Relaxed structures: PdCuTe4

In PdCuTe4, one Te atom in 32 (next to 1 Cu and 2 Pd) was replaced by P or Se. All runs used one cell of 48 atoms, in which the atoms and the lattice relaxed.

PdCuTe4 (P2/m), relaxed in HSE12s:
{"group": "P2/m", "cell": {"a": 5.176, "b": 4.022, "c": 7.204, "beta": 90.33}, "sites": [["Cu", "1a", 0, 0, 0], ["Pd", "1f", 0, 0.5, 0.5], ["Te", "2m", 0.2968, 0, 0.3685], ["Te", "2n", 0.2324, 0.5, 0.8349]]}

P substituting for Te (next to 1 Cu and 2 Pd) in PdCuTe4 (P2/m), 1 in 32, relaxed in r2SCAN:
48
Lattice="-0.0753 7.9903 7.1596 -0.0753 -7.9903 7.1596 10.4266 0 7.4417" pbc="T T T"
Te 3.442 0 2.844
Pd 0.054 -1.905 3.597
Pd 0.054 1.905 3.597
P 1.376 0 4.381
Te 3.909 -2.004 6.127
Te 3.909 2.004 6.127
Cu -0.054 -3.989 7.155
Cu -0.029 0 7.168
Cu -0.054 3.989 7.155
Cu 5.154 -3.982 7.307
Cu 5.15 0 7.3
Cu 5.154 3.982 7.307
Te 1.174 -5.997 8.333
Te 1.15 -1.998 8.346
Te 1.15 1.998 8.346
Te 1.174 5.997 8.333
Te 6.398 -1.996 8.465
Te 6.398 1.996 8.465
Te 3.613 -3.979 9.845
Te 3.613 3.979 9.845
Te 3.633 0 9.858
Te 8.897 -3.959 10.025
Te 8.926 0 9.974
Te 8.897 3.959 10.025
Pd -0.109 -2.013 10.752
Pd -0.109 2.013 10.752
Pd 5.071 -6 10.882
Pd 5.16 -1.998 10.878
Pd 5.16 1.998 10.878
Pd 5.071 6 10.882
Te 1.431 -4.033 11.794
Te 1.404 0 11.763
Te 1.431 4.033 11.794
Te 6.669 -4.018 11.885
Te 6.7 0 11.903
Te 6.669 4.018 11.885
Te 3.904 -1.996 13.283
Te 3.904 1.996 13.283
Te 9.145 -5.977 13.436
Te 9.19 -1.956 13.423
Te 9.19 1.956 13.423
Te 9.145 5.977 13.436
Cu -0.138 0 14.317
Cu 5.142 0 14.4
Te 6.265 -1.976 15.638
Te 6.265 1.976 15.638
Te 8.753 0 17.191
Te 6.517 0 19.055

P substituting for Te (next to 1 Cu and 2 Pd) in PdCuTe4 (P2/m), 1 in 32, relaxed in PBEsol (doubtful: this method may have relaxed the cell to another structure than the given one):
48
Lattice="-0.1459 7.9614 6.943 -0.1459 -7.9614 6.943 9.9205 0 7.1085" pbc="T T T"
Te 3.345 0 2.645
Pd 0.027 -1.905 3.478
Pd 0.027 1.905 3.478
P 1.307 0 4.299
Te 1.339 -3.954 4.654
Te 1.339 3.954 4.654
Te 6.304 0 4.76
Te 3.542 -1.989 5.863
Te 3.542 1.989 5.863
Cu 4.877 -3.963 7.019
Cu 4.867 0 7.047
Cu 4.877 3.963 7.019
Te 1.155 -5.944 8.084
Te 1.131 -1.964 8.121
Te 1.131 1.964 8.121
Te 1.155 5.944 8.084
Te 6.191 -1.999 8.196
Te 6.191 1.999 8.196
Te 3.419 -3.969 9.327
Te 3.428 0 9.326
Te 3.419 3.969 9.327
Te 8.512 0 9.374
Pd 4.763 -5.974 10.523
Pd 4.834 -1.986 10.492
Pd 4.834 1.986 10.492
Pd 4.763 5.974 10.523
Te 6.212 -3.999 11.636
Te 1.17 0 11.581
Te 6.273 0 11.612
Te 6.212 3.999 11.636
Te 3.483 -1.974 12.803
Te 3.483 1.974 12.803
Te 8.469 -5.955 12.872
Te 8.563 -1.931 12.868
Te 8.563 1.931 12.868
Te 8.469 5.955 12.872
Cu -0.276 0 13.859
Cu 4.802 0 13.909
Cu 9.767 -3.968 14.05
Cu 9.76 0 14.1
Cu 9.767 3.968 14.05
Te 5.975 -1.954 15.158
Te 5.975 1.954 15.158
Te 8.339 -4.025 16.408
Te 8.24 0 16.41
Te 8.339 4.025 16.408
Pd 9.696 -1.995 17.531
Pd 9.696 1.995 17.531

P substituting for Te (next to 1 Cu and 2 Pd) in PdCuTe4 (P2/m), 1 in 32, relaxed in HSE06:
48
Lattice="-0.1063 8.0175 7.188 -0.1063 -8.0175 7.188 10.1798 0 7.4236" pbc="T T T"
Te 3.348 0 2.855
Pd 0.026 -1.918 3.614
Pd 0.026 1.918 3.614
P 1.322 0 4.405
Te 3.8 -2.006 6.097
Te 3.8 2.006 6.097
Cu 0.006 0 7.137
Cu -0.098 -4.009 7.192
Cu -0.098 4.009 7.192
Cu 5.025 -3.992 7.301
Cu 5.014 0 7.309
Cu 5.025 3.992 7.301
Te 1.105 -6.031 8.393
Te 1.1 -2.01 8.392
Te 1.1 2.01 8.392
Te 1.105 6.031 8.393
Te 6.229 -2.008 8.506
Te 6.229 2.008 8.506
Te 3.48 -3.987 9.909
Te 3.497 0 9.903
Te 3.48 3.987 9.909
Te 8.655 -3.967 10.042
Te 8.675 0 10.02
Te 8.655 3.967 10.042
Pd -0.156 -2.02 10.778
Pd -0.156 2.02 10.778
Pd 4.924 -6.02 10.899
Pd 5.007 -2.003 10.909
Pd 5.007 2.003 10.909
Pd 4.924 6.02 10.899
Te 1.367 -4.045 11.799
Te 1.333 0 11.765
Te 1.367 4.045 11.799
Te 6.501 -4.031 11.889
Te 6.533 0 11.895
Te 6.501 4.031 11.889
Te 3.765 -2.001 13.303
Te 3.765 2.001 13.303
Te 8.89 -5.994 13.402
Te 8.94 -1.969 13.411
Te 8.94 1.969 13.411
Te 8.89 5.994 13.402
Cu -0.207 0 14.361
Cu 4.926 0 14.487
Te 6.066 -1.983 15.697
Te 6.066 1.983 15.697
Te 8.472 0 17.222
Te 6.32 0 19.066

Se substituting for Te (next to 1 Cu and 2 Pd) in PdCuTe4 (P2/m), 1 in 32, relaxed in r2SCAN:
48
Lattice="-0.0703 7.9885 7.1513 -0.0703 -7.9885 7.1513 10.4946 0 7.4422" pbc="T T T"
Te 3.618 0 2.795
Pd -0.006 -1.961 3.564
Pd -0.006 1.961 3.564
Se 1.501 0 4.414
Te 3.985 -2.017 6.143
Te 3.985 2.017 6.143
Cu -0.062 -3.989 7.143
Cu -0.062 3.989 7.143
Cu 5.211 -4.001 7.302
Cu 5.198 0 7.308
Cu 5.211 4.001 7.302
Te 1.159 -5.985 8.306
Te 1.153 -1.99 8.326
Te 1.153 1.99 8.326
Te 1.159 5.985 8.306
Te 6.432 -1.999 8.472
Te 6.432 1.999 8.472
Te 3.648 0 9.84
Te 3.644 -3.995 9.853
Te 3.644 3.995 9.853
Te 8.953 -3.959 10.011
Te 8.919 0 9.969
Te 8.953 3.959 10.011
Pd -0.106 -2.007 10.73
Pd -0.106 2.007 10.73
Pd 5.154 -5.993 10.894
Pd 5.181 -1.998 10.873
Pd 5.181 1.998 10.873
Pd 5.154 5.993 10.894
Te 1.435 -4.019 11.758
Te 1.417 0 11.753
Te 1.435 4.019 11.758
Te 6.714 -3.997 11.899
Te 6.718 0 11.895
Te 6.714 3.997 11.899
Te 3.916 -1.992 13.273
Te 3.916 1.992 13.273
Te 9.197 -5.982 13.416
Te 9.244 -1.974 13.414
Te 9.244 1.974 13.414
Te 9.197 5.982 13.416
Cu -0.134 0 14.283
Cu 5.162 0 14.419
Cu 10.419 0 14.621
Te 6.339 -1.982 15.636
Te 6.339 1.982 15.636
Te 8.842 0 17.163
Te 6.615 0 19.067

Se substituting for Te (next to 1 Cu and 2 Pd) in PdCuTe4 (P2/m), 1 in 32, relaxed in PBEsol (doubtful: this method may have relaxed the cell to another structure than the given one):
48
Lattice="-0.1497 7.9769 6.916 -0.1497 -7.9769 6.916 9.9239 0 7.0752" pbc="T T T"
Pd -0.053 -1.945 3.497
Pd -0.053 1.945 3.497
Se 1.211 0 4.622
Te 1.315 -3.981 4.653
Te 6.356 0 4.673
Te 1.315 3.981 4.653
Te 3.578 -1.985 5.805
Te 3.578 1.985 5.805
Cu -0.088 0 6.827
Cu -0.145 -4.002 6.927
Cu -0.145 4.002 6.927
Cu 4.873 -3.97 6.983
Cu 4.884 0 6.984
Cu 4.873 3.97 6.983
Cu 9.921 0 7.078
Te 1.169 -6.008 8.129
Te 1.151 -1.984 8.079
Te 1.151 1.984 8.079
Te 1.169 6.008 8.129
Te 6.196 -1.974 8.179
Te 6.196 1.974 8.179
Te 3.43 -3.988 9.273
Te 3.417 0 9.263
Te 8.447 0 9.349
Te 3.43 3.988 9.273
Pd 4.813 -5.977 10.449
Pd -0.219 -2 10.366
Pd -0.219 2 10.366
Pd 4.813 5.977 10.449
Pd 4.808 -1.99 10.452
Pd 4.808 1.99 10.452
Te 6.203 -3.979 11.642
Te 1.157 0 11.556
Te 6.203 3.979 11.642
Te 6.178 0 11.663
Te 3.417 -1.995 12.719
Te 3.417 1.995 12.719
Te 8.478 -5.978 12.802
Te 8.461 -2.001 12.825
Te 8.461 2.001 12.825
Te 8.478 5.978 12.802
Cu 4.722 0 13.942
Te 6.036 -2.018 15.088
Te 6.036 2.018 15.088
Te 3.259 0 16.183
Te 8.353 -4.04 16.293
Te 8.325 0 16.256
Te 8.353 4.04 16.293

Se substituting for Te (next to 1 Cu and 2 Pd) in PdCuTe4 (P2/m), 1 in 32, relaxed in HSE06:
48
Lattice="-0.1081 8.0154 7.1865 -0.1081 -8.0154 7.1865 10.2589 0 7.421" pbc="T T T"
Te 3.523 0 2.804
Pd -0.024 -1.969 3.585
Pd -0.024 1.969 3.585
Se 1.467 0 4.412
Te 3.892 -2.026 6.115
Te 3.892 2.026 6.115
Cu -0.106 -4.006 7.18
Cu -0.078 0 7.178
Cu -0.106 4.006 7.18
Cu 5.059 0 7.311
Te 1.083 -6.006 8.374
Te 1.078 -2.003 8.393
Te 1.078 2.003 8.393
Te 1.083 6.006 8.374
Te 6.251 -2.004 8.509
Te 6.251 2.004 8.509
Te 3.5 -4.008 9.911
Te 3.495 0 9.908
Te 3.5 4.008 9.911
Te 8.709 -3.97 10.042
Te 8.668 0 10.006
Te 8.709 3.97 10.042
Pd 5.003 -6.012 10.914
Pd 5.024 -2.004 10.901
Pd 5.024 2.004 10.901
Pd 5.003 6.012 10.914
Te 1.367 -4.03 11.779
Te 1.348 0 11.767
Te 1.367 4.03 11.779
Te 6.55 -4.007 11.89
Te 6.552 0 11.889
Te 6.55 4.007 11.89
Te 3.777 -2.001 13.287
Te 3.777 2.001 13.287
Te 8.955 -6.005 13.398
Te 9.006 -1.985 13.397
Te 9.006 1.985 13.397
Te 8.955 6.005 13.398
Cu -0.216 0 14.36
Cu 4.968 -4 14.494
Cu 4.972 0 14.484
Cu 4.968 4 14.494
Te 6.136 -1.993 15.71
Te 6.136 1.993 15.71
Te 8.558 0 17.221
Pd 10.094 -2.014 18.202
Pd 10.094 2.014 18.202
Te 6.42 0 19.083

Se substituting for Te (next to 1 Cu and 2 Pd) in PdCuTe4 (P2/m), 1 in 32, relaxed in HSE12s:
48
Lattice="-0.1175 8.0351 7.2061 -0.1175 -8.0351 7.2061 10.2428 0 7.4274" pbc="T T T"
Te 3.507 0 2.823
Pd -0.029 -1.974 3.595
Pd -0.029 1.974 3.595
Se 1.466 0 4.413
Te 3.893 -2.032 6.12
Te 3.893 2.032 6.12
Cu -0.116 -4.016 7.199
Cu -0.079 0 7.192
Cu -0.116 4.016 7.199
Cu 5.044 0 7.324
Te 1.06 -6.022 8.403
Te 1.057 -2.009 8.422
Te 1.057 2.009 8.422
Te 1.06 6.022 8.403
Te 6.223 -2.009 8.531
Te 6.223 2.009 8.531
Te 3.478 -4.019 9.95
Te 3.471 0 9.946
Te 3.478 4.019 9.95
Te 8.642 0 10.039
Te 8.685 -3.979 10.072
Te 8.685 3.979 10.072
Pd 4.986 -6.027 10.938
Pd 5.006 -2.009 10.925
Pd 5.006 2.009 10.925
Pd 4.986 6.027 10.938
Te 1.359 -4.04 11.794
Te 1.335 0 11.779
Te 1.359 4.04 11.794
Te 6.539 -4.016 11.899
Te 6.537 0 11.897
Te 6.539 4.016 11.899
Te 3.767 -2.007 13.311
Te 3.767 2.007 13.311
Te 8.941 -6.019 13.412
Te 8.992 -1.99 13.412
Te 8.992 1.99 13.412
Te 8.941 6.019 13.412
Cu -0.235 0 14.397
Cu 4.947 -4.008 14.528
Cu 4.948 0 14.52
Cu 4.947 4.008 14.528
Te 6.103 -1.997 15.755
Te 6.103 1.997 15.755
Te 8.52 0 17.266
Pd 10.063 -2.02 18.236
Pd 10.063 2.02 18.236
Te 6.398 0 19.11
